Relaxed structures: Cs2ScAgCl6

One point defect at a time was put into Cs2ScAgCl6: Cl vacancy; Cs vacancy; Ag-on-Cs antisite. The perfect cell has 30 atoms. Its lattice was held, and the atoms relaxed.

A neutral Cl vacancy in Cs2ScAgCl6 (Fm-3m), 30-atom cell, spin-polarized, relaxed in PBEsol (VASP):
{"group": "Fmm2", "cell": {"a": 10.319, "b": 30.958, "c": 10.319}, "sites": [["Ag", "4a", 0, 0, 0.0419], ["Ag", "8c", 0, 0.1671, 0.6666], ["Cl", "4a", 0, 0, 0.4359], ["Cl", "8c", 0, 0.0788, 0.6951], ["Cl", "8c", 0, 0.0846, 0.1595], ["Cl", "8c", 0, 0.1642, 0.4081], ["Cl", "8c", 0, 0.1675, 0.9268], ["Cl", "8c", 0, 0.2455, 0.1704], ["Cl", "8d", 0.2374, 0, 0.6832], ["Cl", "16e", 0.2406, 0.1656, 0.1688], ["Cs", "8b", 0.25, 0.25, 0.4187], ["Cs", "16e", 0.2421, 0.0833, 0.4217], ["Sc", "4a", 0, 0, 0.6659], ["Sc", "8c", 0, 0.1647, 0.1653]]}

A neutral Cs vacancy in Cs2ScAgCl6 (Fm-3m), 30-atom cell, spin-polarized, relaxed in PBEsol (VASP):
{"group": "I-4m2", "cell": {"a": 7.297, "c": 30.958}, "sites": [["Ag", "2b", 0, 0, 0.5], ["Ag", "4e", 0, 0, 0.1695], ["Cl", "4e", 0, 0, 0.0801], ["Cl", "4e", 0, 0, 0.2542], ["Cl", "4e", 0, 0, 0.4156], ["Cl", "8g", 0.2403, 0.2403, 0], ["Cl", "16j", 0.2364, 0.2466, 0.6637], ["Cs", "2d", 0, 0.5, 0.75], ["Cs", "4f", 0, 0.5, 0.0853], ["Cs", "4f", 0, 0.5, 0.5829], ["Sc", "2a", 0, 0, 0], ["Sc", "4e", 0, 0, 0.3323]]}

A neutral Ag-on-Cs antisite in Cs2ScAgCl6 (Fm-3m), 30-atom cell, relaxed in PBEsol (VASP):
30
Lattice="-5.1596 0 5.1596 -5.1596 0 -5.1596 0 -15.4789 5.1596" pbc="T T T"
Sc -5.176 -0.02 -5.114
Cl -5.167 -0.087 -2.623
Cl -5.183 -5.001 -2.464
Cl -2.516 -5.088 -0.315
Cl -5.104 -7.675 -0.221
Sc -5.031 -5.185 -0.04
Cl -7.855 -0.004 0.034
Cl -5.193 -13.022 0.142
Ag -5.328 -10.352 0.1
Ag -5.174 -0.017 0.054
Cl -2.497 -0.015 0.082
Cl -7.473 -5.105 0.302
Cl -5.04 -2.729 0.26
Ag -2.822 -7.464 1.049
Cl -4.488 -5.668 2.406
Cs -7.744 -7.766 2.459
Cs -7.79 -12.897 2.637
Cs -7.758 -2.473 2.601
Cs -2.656 -12.834 2.693
Cs -2.516 -2.618 2.663
Cl -5.389 -10.238 2.814
Ag -4.939 -5.217 5.022
Cl -5.144 -2.51 5.109
Cl -5.298 -12.786 5.176
Cl -2.823 -10.226 5.161
Sc -5.278 -10.314 5.289
Cl -7.78 -10.238 5.438
Cl -5.504 -7.789 5.547
Cl -5.114 -10.482 7.741
Cl -5.202 -15.406 7.896
